Relaxed structures: VSnS2Se2

In VSnS2Se2, one Se atom in 12 (next to 1 Sn and 2 V) was replaced by N, Sb or I. All runs used one cell of 36 atoms, in which the atoms and the lattice relaxed.

VSnS2Se2 (Cm), spin-polarized, relaxed in r2SCAN+D3(BJ):
{"group": "Cm", "cell": {"a": 13.322, "b": 3.541, "c": 6.395, "beta": 117.96}, "sites": [["S", "2a", 0.117, 0, 0.4586], ["S", "2a", 0.3793, 0, 0.076], ["Se", "2a", 0.1283, 0.5, 0.9434], ["Se", "2a", 0.3739, 0.5, 0.524], ["Sn", "2a", 0.489, 0.5, 0.9914], ["V", "2a", 0.0125, 0.5, 0.5066]]}

VSnS2Se2 (Cm), spin-polarized, relaxed in rVV10:
{"group": "Cm", "cell": {"a": 13.312, "b": 3.604, "c": 6.576, "beta": 119.15}, "sites": [["S", "2a", 0.1192, 0, 0.4669], ["S", "2a", 0.377, 0, 0.0852], ["Se", "2a", 0.1314, 0.5, 0.9368], ["Se", "2a", 0.3717, 0.5, 0.5138], ["Sn", "2a", 0.4823, 0.5, 0.9829], ["V", "2a", 0.0184, 0.5, 0.5145]]}

N substituting for Se (next to 1 Sn and 2 V) in VSnS2Se2 (Cm), 1 in 12, spin-polarized, relaxed in rVV10:
36
Lattice="6.651 -5.4302 -0.2853 6.651 5.4302 -0.2853 0.6666 5.4302 11.3896" pbc="T T T"
Sn 6.727 -1.821 -0.134
Sn 6.727 1.821 -0.134
Sn 0.23 0 0.022
S 11.161 0 0.816
S 4.34 -1.774 1.159
S 4.34 1.774 1.159
S 7.365 -3.652 1.601
S 7.297 0 1.615
S 7.365 3.652 1.601
V 4.986 0 2.314
V 11.953 1.442 2.53
V 5.302 3.988 2.815
Se 9.656 1.814 3.421
Se 3.005 3.616 3.706
Se 2.975 0 3.785
N 5.693 5.43 3.751
Se 6.171 -1.905 4.109
Se 6.171 1.905 4.109
Sn 10.632 3.628 5.33
Sn 9.867 0 5.438
Sn 3.981 1.803 5.616
S 8.059 3.653 6.566
S 8.059 7.207 6.566
S 7.808 0 6.82
S 10.893 1.752 7.04
S 10.977 5.43 7.142
S 4.242 3.679 7.325
V 8.609 2.054 8.097
V 8.612 5.43 8.079
V 1.958 3.377 8.382
Se 6.495 1.866 9.286
Se 6.537 5.43 9.265
Se 6.495 8.994 9.286
Se 9.675 3.628 9.716
Se 9.675 7.233 9.716
Se 3.073 5.43 9.884

Sb substituting for Se (next to 1 Sn and 2 V) in VSnS2Se2 (Cm), 1 in 12, spin-polarized, relaxed in r2SCAN+D3(BJ):
36
Lattice="6.5367 -5.4556 -0.2667 6.5367 5.4556 -0.2667 0.6794 5.4556 11.3099" pbc="T T T"
Sn 0.075 0 0.09
S 4.253 -1.737 1.039
S 4.253 1.737 1.039
S 11.152 0 1.264
S 7.166 0 1.385
S 7.252 -3.497 1.468
S 7.252 3.497 1.468
V 11.597 2.265 2.213
V 5.133 0 2.493
V 5.06 3.19 2.48
Se 9.511 1.783 3.538
Sb 6.352 5.456 3.605
Se 2.594 0 3.833
Se 2.974 3.673 3.805
Se 5.872 -1.696 4.202
Se 5.872 1.696 4.202
Sn 10.065 3.625 5.384
Sn 9.877 0 5.497
Sn 3.528 1.831 5.65
S 7.791 0 6.739
S 7.89 3.618 6.676
S 7.89 7.293 6.676
S 10.806 5.456 6.946
S 10.845 1.792 6.962
S 4.308 3.663 7.229
V 8.621 5.456 8.077
V 8.655 1.824 8.15
V 2.118 3.631 8.417
Se 6.356 5.456 9.262
Se 6.375 1.781 9.356
Se 6.375 9.131 9.356
Se 9.583 3.661 9.681
Se 9.583 7.25 9.681
Se 2.994 5.456 10.01
Sn 7.295 3.652 10.946
Sn 7.295 7.259 10.946

Sb substituting for Se (next to 1 Sn and 2 V) in VSnS2Se2 (Cm), 1 in 12, spin-polarized, relaxed in rVV10:
36
Lattice="6.5288 -5.5431 -0.3796 6.5288 5.5431 -0.3796 0.4928 5.5431 11.5469" pbc="T T T"
Sn 0.122 0 0.112
S 4.233 -1.707 1.037
S 4.233 1.707 1.037
S 11.119 0 1.165
S 7.159 -3.457 1.456
S 7.222 0 1.457
S 7.159 3.457 1.456
V 11.58 2.332 2.111
V 5.293 0 2.394
V 5.051 3.211 2.49
Se 9.456 1.813 3.355
Se 2.928 3.73 3.734
Se 2.415 0 3.785
Sb 6.245 5.543 3.762
Se 5.85 -1.708 4.208
Se 5.85 1.708 4.208
Sn 9.892 3.699 5.302
Sn 9.769 0 5.499
Sn 3.363 1.844 5.682
S 7.673 3.692 6.677
S 7.673 7.395 6.677
S 7.681 0 6.828
S 10.614 5.543 6.982
S 10.657 1.884 7.057
S 4.128 3.659 7.437
V 8.451 5.543 8.033
V 8.536 1.991 8.229
V 2.007 3.552 8.608
Se 6.201 5.543 9.188
Se 6.236 1.773 9.295
Se 6.236 9.313 9.295
Se 9.459 3.743 9.735
Se 9.459 7.344 9.735
Se 2.877 5.543 10.122
Sn 7.029 3.681 10.998
Sn 7.029 7.405 10.998

I substituting for Se (next to 1 Sn and 2 V) in VSnS2Se2 (Cm), 1 in 12, spin-polarized, relaxed in r2SCAN+D3(BJ):
36
Lattice="6.8464 -5.383 -0.17 6.8464 5.383 -0.17 0.8715 5.383 11.156" pbc="T T T"
Sn 13.545 0 -0.226
S 4.541 -1.744 1.098
S 11.438 0 1.133
S 4.541 1.744 1.098
S 7.491 -3.557 1.548
S 7.466 0 1.486
S 7.491 3.557 1.548
V 12.085 2.082 2.273
V 5.238 3.301 2.443
V 5.383 0 2.708
Se 9.924 1.818 3.568
Se 3.046 0 3.729
Se 3.077 3.565 3.738
Se 6.215 -1.787 4.206
Se 6.215 1.787 4.206
I 6.403 5.383 4.342
Sn 10.575 0 5.381
Sn 10.707 3.609 5.373
Sn 3.861 1.774 5.543
S 8.428 0 6.694
S 8.471 3.567 6.714
S 8.471 7.199 6.714
S 11.368 1.761 7.017
S 11.357 5.383 7.046
S 4.521 3.622 7.187
V 9.051 5.383 7.979
V 9.296 1.685 8.2
V 2.449 3.698 8.37
Se 6.939 1.801 9.226
Se 6.935 5.383 9.226
Se 6.939 8.965 9.226
Se 10.168 3.613 9.655
Se 10.168 7.153 9.655
Se 3.229 5.383 10.006
Sn 7.914 3.557 10.952
Sn 7.914 7.209 10.952

I substituting for Se (next to 1 Sn and 2 V) in VSnS2Se2 (Cm), 1 in 12, spin-polarized, relaxed in rVV10:
36
Lattice="6.7414 -5.4607 -0.2883 6.7414 5.4607 -0.2883 0.6725 5.4607 11.4437" pbc="T T T"
Sn 13.216 0 -0.474
S 4.386 -1.774 1.035
S 11.128 0 1.011
S 4.386 1.774 1.035
S 7.301 -3.625 1.517
S 7.343 0 1.488
S 7.301 3.625 1.517
V 11.795 2.131 2.13
V 5.053 3.33 2.418
V 5.139 0 2.634
Se 9.658 1.88 3.393
Se 2.935 0 3.691
Se 2.916 3.581 3.681
Se 6.104 -1.804 4.141
Se 6.104 1.804 4.141
I 6.246 5.461 4.355
Sn 10.237 0 5.321
Sn 10.516 3.655 5.377
Sn 3.775 1.806 5.665
S 8.11 0 6.788
S 8.194 3.634 6.807
S 8.194 7.288 6.807
S 11.082 1.741 7.104
S 11.103 5.461 7.181
S 4.341 3.72 7.392
V 8.827 5.461 7.964
V 9.06 1.654 8.301
V 2.319 3.806 8.589
Se 6.691 1.861 9.286
Se 6.721 5.461 9.311
Se 6.691 9.06 9.286
Se 9.954 3.631 9.74
Se 9.954 7.291 9.74
Se 3.062 5.461 10.253
Sn 7.7 3.625 11.136
Sn 7.7 7.296 11.136
